Trigonal SrBi2SnO6 from first principles

SrBi2SnO6 was modelled from SrSc2ZrO6 (R32; itself made from LaAlO3 by substitution) by replacing Zr by Sn, then replacing Sc by Bi.

Structure relaxed by PBE in the program VASP. Also run on that structure: the hybrid HSE06 (VASP) and LAK (VASP). Relaxed separately: the machine-learned potential MACE-MPA-0.

Computing times, on virtual CPUs of a shared server
Method | k-points | One run
PBE (VASP) | 5×5×5 | 3.2 min on 1 CPU
LAK (VASP) | 5×5×5 | 4.1 min on 2 CPUs
HSE06 (VASP) | 3×3×3 | 8.5 min on 4 CPUs
MACE-MPA-0 | n/a | under 1 s on 1 CPU
One run is the wall time to compute the 10-atom cell from scratch, at fixed geometry with those k-points, plus any analysis of its bands, orbitals and charges, which differs between methods.

A machine-learned potential finds that this structure, once disturbed, distorts and gains at least 147 meV per atom. Spin-orbit coupling is left out of the properties listed below, though the crystal holds Bi.

Property | Method and value
Band gap (eV) | PBE gives 0.69, HSE06 gives 1.58, LAK gives 1.12
Formation energy (eV/atom) | PBE gives −1.481, MACE-MPA-0 gives −1.647
Volume per atom (Å³) | PBE gives 17.29, MACE-MPA-0 gives 17.51
Harmonic-mean electron mass (m_e) | PBE gives 0.628
Harmonic-mean hole mass (m_e) | PBE gives 0.33

In PBE the gap is direct; the valence edge is mainly O p and Bi s; the conduction edge is mainly O p and Sn s.

At 0 K, MACE-MPA-0 finds it unstable, with imaginary vibration at the zone centre (down to 121i cm⁻¹).

{"space_group": "R32 (No. 155, hexagonal axes)", "abc_angstrom": [6.151, 6.151, 15.832], "angles": [90, 90, 120], "sites": [["O", "9d", 0, 0.3918, 0], ["O", "9e", 0, 0.6812, 0.5], ["Bi", "6c", 0, 0, 0.2573], ["Sr", "3a", 0, 0, 0], ["Sn", "3b", 0, 0, 0.5]]}

Sr has 3 O at 2.41 Å; Sn has 3 O at 1.96 Å; Bi has 6 O at 2.25 to 2.54 Å.